Relaxed structures: MgAgZn2

In MgAgZn2, every Ag atom was replaced by Cu, Cd or Au. Each began in the structure of MgAgZn2, and the atoms and the lattice relaxed within its symmetry.

MgAgZn2 (I-4m2), relaxed in SOGGA11 (VASP):
{"group": "I-4m2", "cell": {"a": 4.225, "c": 7.901}, "sites": [["Ag", "2d", 0, 0.5, 0.75], ["Mg", "2a", 0, 0, 0], ["Zn", "2b", 0, 0, 0.5], ["Zn", "2c", 0, 0.5, 0.25]]}

MgAgZn2 (I-4m2), relaxed in LDA (GPAW):
{"group": "I-4m2", "cell": {"a": 4.024, "c": 7.459}, "sites": [["Ag", "2d", 0, 0.5, 0.75], ["Mg", "2a", 0, 0, 0], ["Zn", "2b", 0, 0, 0.5], ["Zn", "2c", 0, 0.5, 0.25]]}

MgAgZn2 (I-4m2), relaxed in r2SCAN (our DFT code):
{"group": "I-4m2", "cell": {"a": 4.123, "c": 7.555}, "sites": [["Ag", "2d", 0, 0.5, 0.75], ["Mg", "2a", 0, 0, 0], ["Zn", "2b", 0, 0, 0.5], ["Zn", "2c", 0, 0.5, 0.25]]}

MgCuZn2 (I-4m2), unstable to distortion according to a learned potential, relaxed in SOGGA11 (VASP):
{"group": "I-4m2", "cell": {"a": 4.164, "c": 7.361}, "sites": [["Cu", "2d", 0, 0.5, 0.75], ["Mg", "2a", 0, 0, 0], ["Zn", "2b", 0, 0, 0.5], ["Zn", "2c", 0, 0.5, 0.25]]}

MgCuZn2 (I-4m2), unstable to distortion according to a learned potential, relaxed in LDA (GPAW):
{"group": "I-4m2", "cell": {"a": 3.994, "c": 6.808}, "sites": [["Cu", "2d", 0, 0.5, 0.75], ["Mg", "2a", 0, 0, 0], ["Zn", "2b", 0, 0, 0.5], ["Zn", "2c", 0, 0.5, 0.25]]}

MgCdZn2 (I-4m2), relaxed in SOGGA11 (VASP):
{"group": "I-4m2", "cell": {"a": 4.265, "c": 8.578}, "sites": [["Cd", "2d", 0, 0.5, 0.75], ["Mg", "2a", 0, 0, 0], ["Zn", "2b", 0, 0, 0.5], ["Zn", "2c", 0, 0.5, 0.25]]}

MgCdZn2 (I-4m2), relaxed in LDA (GPAW):
{"group": "I-4m2", "cell": {"a": 4.047, "c": 8.061}, "sites": [["Cd", "2d", 0, 0.5, 0.75], ["Mg", "2a", 0, 0, 0], ["Zn", "2b", 0, 0, 0.5], ["Zn", "2c", 0, 0.5, 0.25]]}

MgAuZn2 (I-4m2), relaxed in SOGGA11 (VASP):
{"group": "I-4m2", "cell": {"a": 4.161, "c": 7.779}, "sites": [["Au", "2d", 0, 0.5, 0.75], ["Mg", "2a", 0, 0, 0], ["Zn", "2b", 0, 0, 0.5], ["Zn", "2c", 0, 0.5, 0.25]]}

MgAuZn2 (I-4m2), relaxed in LDA (GPAW):
{"group": "I-4m2", "cell": {"a": 3.997, "c": 7.554}, "sites": [["Au", "2d", 0, 0.5, 0.75], ["Mg", "2a", 0, 0, 0], ["Zn", "2b", 0, 0, 0.5], ["Zn", "2c", 0, 0.5, 0.25]]}

MgCuZn2 (I-4m2), held on the lattice of MgAgZn2, relaxed in PBEsol (our DFT code):
{"group": "I-4m2", "cell": {"a": 4.086, "c": 7.579}, "sites": [["Cu", "2d", 0, 0.5, 0.75], ["Mg", "2a", 0, 0, 0], ["Zn", "2b", 0, 0, 0.5], ["Zn", "2c", 0, 0.5, 0.25]]}

MgCuZn2 (I-4m2), held on the lattice of MgAgZn2, relaxed in SOGGA11 (VASP):
{"group": "I-4m2", "cell": {"a": 4.225, "c": 7.901}, "sites": [["Cu", "2d", 0, 0.5, 0.75], ["Mg", "2a", 0, 0, 0], ["Zn", "2b", 0, 0, 0.5], ["Zn", "2c", 0, 0.5, 0.25]]}

MgCuZn2 (I-4m2), held on the lattice of MgAgZn2, relaxed in LDA (GPAW):
{"group": "I-4m2", "cell": {"a": 4.024, "c": 7.459}, "sites": [["Cu", "2d", 0, 0.5, 0.75], ["Mg", "2a", 0, 0, 0], ["Zn", "2b", 0, 0, 0.5], ["Zn", "2c", 0, 0.5, 0.25]]}
